Computed properties of Sc2NbSi2 (P4/mbm)

Sc2NbSi2 was built from Ti2NbSi2 (P4/mbm) by replacing Ti by Sc.

How was it computed?
Structure relaxed by r2SCAN in our DFT code. Relaxed separately: the hybrid HSE06 (our DFT code).

Computing times, on virtual CPUs of a shared AMD EPYC server
Method | k-points | One run
r2SCAN (our DFT code) | 5×5×10 | 57 s on 1 CPU
MS-PBEl (VASP) | 5×5×10 | not given
r2SCAN+SOC (our DFT code) | 5×5×10 | 61 s on 2 CPUs
HSE12 (our DFT code) | 5×5×10 | 59 s on 6 CPUs
HSE06 (our DFT code) | 5×5×10 | 47 s on 6 CPUs
PBEsol+DMFT (w2dynamics) | 10×6×6 | not given
One run is the wall time to compute the 10-atom cell from scratch, at fixed geometry with those k-points, plus any analysis of its bands, orbitals and charges, which differs between methods. DMFT's k-points and times are for primitive cells, which can have fewer atoms, and one run covers its bands and all the iterations of its loop.

The resistivity is only the part that phonons cause in a perfect, ordered crystal, by the Boltzmann equation with harmonic phonons and no thermal expansion. In tests, half of 74 compounds measured 1.1 to 2 times r2SCAN's value, or 1.2 to 2.1 times PBEsol's, in part from their defects. A quarter measured more, carbides often several times as much, and a few about a third less than was computed. The mean over directions is the inverse of the mean conductivity, and is near a polycrystal's value. HSE06 tends to make a metal's bands too wide and its moments too large, so a GGA is often nearer to measurement.

Where are the atoms?
The crystal is tetragonal (P4/mbm). Its primitive cell in JSON:
{"lattice_angstrom": [[6.8927, 0.0, 0.0], [0.0, 6.8927, 0.0], [0.0, 0.0, 3.7782]], "species": ["Si", "Si", "Si", "Si", "Sc", "Sc", "Sc", "Sc", "Nb", "Nb"], "fractional": [[0.3736, 0.8736, 0.5], [0.6264, 0.1264, 0.5], [0.1264, 0.3736, 0.5], [0.8736, 0.6264, 0.5], [0.176, 0.676, 0.0], [0.824, 0.324, 0.0], [0.324, 0.176, 0.0], [0.676, 0.824, 0.0], [0.0, 0.0, 0.5], [0.5, 0.5, 0.5]]}

What is known of its stability?
At 0 K, r2SCAN finds no imaginary vibration in a supercell of 160 atoms.

What does the calculation predict?
Property | Method and value
Formation energy (eV/atom) | r2SCAN gives −0.723, HSE06 gives −0.749
Volume per atom (Å³) | r2SCAN gives 17.95, HSE06 gives 17.90
Resistivity from phonons at 300 K (mean over directions), in μΩ cm | r2SCAN gives 43.1

It has no band gap in r2SCAN, and the states at the Fermi level are mainly Nb d and Sc d. It has none in HSE12 or HSE06 either. Dynamical mean-field theory (PBEsol+DMFT in w2dynamics; U = 3 eV and J = 0.48 eV on Nb d) describes the paramagnet at 600 K. Such results depend on U and J. The paramagnet is a Fermi liquid. It has a mass enhancement of 1.1 and no large unscreened d moment.